Relaxed structures: Zr2Si

In Zr2Si, one Zr atom in 16 was replaced by Mg or La. All runs used one cell of 24 atoms, in which the atoms and the lattice relaxed.

Mg substituting for Zr in Zr2Si (I4/mcm), 1 in 16, relaxed in r2SCAN:
{"group": "Imm2", "cell": {"a": 9.369, "b": 10.597, "c": 9.372}, "sites": [["Mg", "2a", 0, 0, 0.6592], ["Si", "8e", 0.2474, 0.3717, 0.2518], ["Si", "8e", 0.2492, 0.1251, 0.2502], ["Zr", "2a", 0, 0, 0.337], ["Zr", "2b", 0, 0.5, 0.3406], ["Zr", "2b", 0, 0.5, 0.658], ["Zr", "4c", 0.1578, 0.5, 0.9996], ["Zr", "4c", 0.1597, 0, 0.0009], ["Zr", "4d", 0, 0.2486, 0.1557], ["Zr", "4d", 0, 0.2518, 0.8423], ["Zr", "8e", 0.1572, 0.2501, 0.5001]]}

Mg substituting for Zr in Zr2Si (I4/mcm), 1 in 16, relaxed in PBEsol:
{"group": "Imm2", "cell": {"a": 9.257, "b": 10.535, "c": 9.274}, "sites": [["Mg", "2a", 0, 0, 0.6598], ["Si", "8e", 0.2471, 0.3718, 0.2521], ["Si", "8e", 0.2492, 0.125, 0.2499], ["Zr", "2a", 0, 0, 0.3365], ["Zr", "2b", 0, 0.5, 0.3405], ["Zr", "2b", 0, 0.5, 0.6583], ["Zr", "4c", 0.1581, 0.5, 0.9996], ["Zr", "4c", 0.1598, 0, 0.0007], ["Zr", "4d", 0, 0.2486, 0.1552], ["Zr", "4d", 0, 0.2521, 0.8427], ["Zr", "8e", 0.1571, 0.2497, 0.5001]]}

La substituting for Zr in Zr2Si (I4/mcm), 1 in 16, relaxed in r2SCAN:
{"group": "Imm2", "cell": {"a": 9.537, "b": 10.708, "c": 9.34}, "sites": [["La", "2a", 0, 0, 0.6483], ["Si", "8e", 0.2409, 0.3701, 0.2503], ["Si", "8e", 0.2488, 0.1239, 0.2524], ["Zr", "2a", 0, 0, 0.3407], ["Zr", "2b", 0, 0.5, 0.3427], ["Zr", "2b", 0, 0.5, 0.6599], ["Zr", "4c", 0.1535, 0.5, 0.9999], ["Zr", "4c", 0.1589, 0, 0.0012], ["Zr", "4d", 0, 0.2461, 0.1584], ["Zr", "4d", 0, 0.25, 0.84], ["Zr", "8e", 0.1595, 0.2548, 0.4996]]}

La substituting for Zr in Zr2Si (I4/mcm), 1 in 16, relaxed in PBEsol:
{"group": "Imm2", "cell": {"a": 9.412, "b": 10.641, "c": 9.232}, "sites": [["La", "2a", 0, 0, 0.6465], ["Si", "8e", 0.2412, 0.3711, 0.2509], ["Si", "8e", 0.249, 0.1239, 0.2522], ["Zr", "2a", 0, 0, 0.3396], ["Zr", "2b", 0, 0.5, 0.3435], ["Zr", "2b", 0, 0.5, 0.6599], ["Zr", "4c", 0.1534, 0.5, 0.9999], ["Zr", "4c", 0.159, 0, 0.001], ["Zr", "4d", 0, 0.2464, 0.1582], ["Zr", "4d", 0, 0.2498, 0.8399], ["Zr", "8e", 0.1598, 0.254, 0.5]]}
